Relaxed structures: ZrPt2S2Se4

The amount of As in ZrPt2S2Se4 was varied, by putting it in place of one S atom (next to 3 Pt) in cells of 36 and 18 atoms. In each cell the atoms and the lattice relaxed.

ZrPt2S2Se4 (P3m1), relaxed in rVV10:
{"group": "P3m1", "cell": {"a": 3.756, "c": 16.452}, "sites": [["Pt", "1a", 0, 0, 0.3474], ["Pt", "1a", 0, 0, 0.6514], ["S", "1b", "1/3", "2/3", 0.0949], ["S", "1b", "1/3", "2/3", 0.4201], ["Se", "1b", "1/3", "2/3", 0.7339], ["Se", "1c", "2/3", "1/3", 0.2663], ["Se", "1c", "2/3", "1/3", 0.57], ["Se", "1c", "2/3", "1/3", 0.9077], ["Zr", "1a", 0, 0, 0.0083]]}

As substituting for S (next to 3 Pt) in ZrPt2S2Se4 (P3m1), 12.5% As, relaxed in r2SCAN+D3(BJ):
{"group": "P3m1", "cell": {"a": 7.4, "c": 16.361}, "sites": [["As", "1a", 0, 0, 0.4287], ["Pt", "1b", "1/3", "2/3", 0.3533], ["Pt", "1b", "1/3", "2/3", 0.6464], ["Pt", "3d", 0.3332, 0.1666, 0.6479], ["Pt", "3d", 0.3381, 0.1691, 0.353], ["S", "1a", 0, 0, 0.0929], ["S", "3d", 0.5002, 0.0003, 0.0927], ["S", "3d", 0.5014, 0.0028, 0.4226], ["Se", "1a", 0, 0, 0.7289], ["Se", "1c", "2/3", "1/3", 0.2627], ["Se", "1c", "2/3", "1/3", 0.5687], ["Se", "1c", "2/3", "1/3", 0.9071], ["Se", "3d", 0.0009, 0.5004, 0.7279], ["Se", "3d", 0.1647, 0.3294, 0.5679], ["Se", "3d", 0.165, 0.33, 0.2754], ["Se", "3d", 0.1668, 0.3335, 0.9072], ["Zr", "1b", "1/3", "2/3", 0.0074], ["Zr", "3d", 0.3332, 0.1666, 0.0067]]}

As substituting for S (next to 3 Pt) in ZrPt2S2Se4 (P3m1), 12.5% As, relaxed in rVV10:
{"group": "P3m1", "cell": {"a": 7.533, "c": 16.441}, "sites": [["As", "1a", 0, 0, 0.4275], ["Pt", "1b", "1/3", "2/3", 0.3504], ["Pt", "1b", "1/3", "2/3", 0.6498], ["Pt", "3d", 0.3333, 0.1667, 0.651], ["Pt", "3d", 0.3383, 0.1692, 0.35], ["S", "1a", 0, 0, 0.093], ["S", "3d", 0.5003, 0.0005, 0.0927], ["S", "3d", 0.5016, 0.0032, 0.4212], ["Se", "1a", 0, 0, 0.7336], ["Se", "1c", "2/3", "1/3", 0.258], ["Se", "1c", "2/3", "1/3", 0.5698], ["Se", "1c", "2/3", "1/3", 0.9063], ["Se", "3d", 0.0007, 0.5003, 0.7326], ["Se", "3d", 0.1649, 0.3299, 0.5693], ["Se", "3d", 0.1651, 0.3301, 0.271], ["Se", "3d", 0.1668, 0.3337, 0.9065], ["Zr", "1b", "1/3", "2/3", 0.0081], ["Zr", "3d", 0.3331, 0.1665, 0.0069]]}

As substituting for S (next to 3 Pt) in ZrPt2S2Se4 (P3m1), 25% As, relaxed in r2SCAN+D3(BJ):
18
Lattice="3.7077 0 0 -1.8539 3.211 0 0 0 32.725" pbc="T T T"
Zr 0 0 0.116
S 0 2.141 1.515
Se 1.854 1.07 4.419
Pt 0 0 5.784
As 0 2.141 6.983
Se 1.854 1.07 9.315
Pt 0 0 10.638
Se 0 2.141 11.941
Se 1.854 1.07 14.844
Zr 0 0 16.47
S 0 2.141 17.879
Se 1.854 1.07 20.773
Pt 0 0 22.065
S 0 2.141 23.225
Se 1.854 1.07 25.693
Pt 0 0 26.988
Se 0 2.141 28.301
Se 1.854 1.07 31.212

As substituting for S (next to 3 Pt) in ZrPt2S2Se4 (P3m1), 25% As, relaxed in rVV10:
18
Lattice="3.7737 0 0 -1.8869 3.2681 0 0 0 32.865" pbc="T T T"
Zr 0 0 0.082
S 0 2.179 1.482
Se 1.887 1.089 4.331
Pt 0 0 5.737
As 0 2.179 6.991
Se 1.887 1.089 9.405
Pt 0 0 10.765
Se 0 2.179 12.103
Se 1.887 1.089 14.933
Zr 0 0 16.585
S 0 2.179 17.997
Se 1.887 1.089 20.816
Pt 0 0 22.141
S 0 2.179 23.33
Se 1.887 1.089 25.784
Pt 0 0 27.115
Se 0 2.179 28.462
Se 1.887 1.089 31.293
